Computed properties of In5GaSe5S (P3m1)

The starting structure is that of InSe (R3m), with 1/6 of the In replaced by Ga and 1/6 of the Se replaced by S in one ordered arrangement.

How was it computed?
The geometry is from PBE+D3(BJ) (Quantum ESPRESSO, 70 Ry cutoff) under symmetry constraints. Single-point runs followed with the hybrid HSE06@PBE (GPAW). Values from the machine-learned potential SevenNet-l3i5+D3(BJ) follow a separate relaxation.

Computing times, on virtual CPUs of a shared server
Method | k-points | One run
PBE+D3(BJ) (Quantum ESPRESSO) | 7×7×1 | not given
r2SCAN+D3(BJ) (GPAW) | 7×7×1 | 4.4 min on 4 CPUs
HSE06@PBE (GPAW) | 4×4×1 | 93 s on 4 CPUs
SevenNet-l3i5+D3(BJ) | n/a | under 1 s on 1 CPU
One run is the wall time to compute the 12-atom cell from scratch, at fixed geometry with those k-points, plus any analysis of its bands, orbitals and charges, which differs between methods.

The formation energy's elemental references include the S8 molecule.

Where are the atoms?
The crystal is trigonal (P3m1). Its primitive cell in extended XYZ format, in Å:
12
Lattice="3.4409 0 -1.9866 -3.4409 0 -1.9866 0 24.5714 0" pbc="T T T"
S 0 9.368 0
Ga 0 0.035 0
Se 0 4.117 0
Se -1.147 1.126 -1.987
Se -1.147 20.66 -1.987
Se 1.147 17.701 -1.987
Se 1.147 12.268 -1.987
In 0 21.976 0
In -1.147 13.585 -1.987
In -1.147 16.378 -1.987
In 1.147 5.438 -1.987
In 1.147 8.237 -1.987

What does the calculation predict?
Property | PBE+D3(BJ) | HSE06@PBE | SevenNet-l3i5+D3(BJ)
Band gap (eV) | 0.25 | 0.83 | n/a
Formation energy (eV/atom) | −0.492 | n/a | −0.505
Volume per atom (Å³) | 27.99 | n/a | 28.28
Bulk modulus (GPa) | n/a | n/a | 30

The PBE+D3(BJ) gap is so narrow that the bands may be crossed or inverted.

What is known of its stability?
At 0 K, SevenNet-l3i5+D3(BJ) finds no imaginary vibration in a supercell of 48 atoms.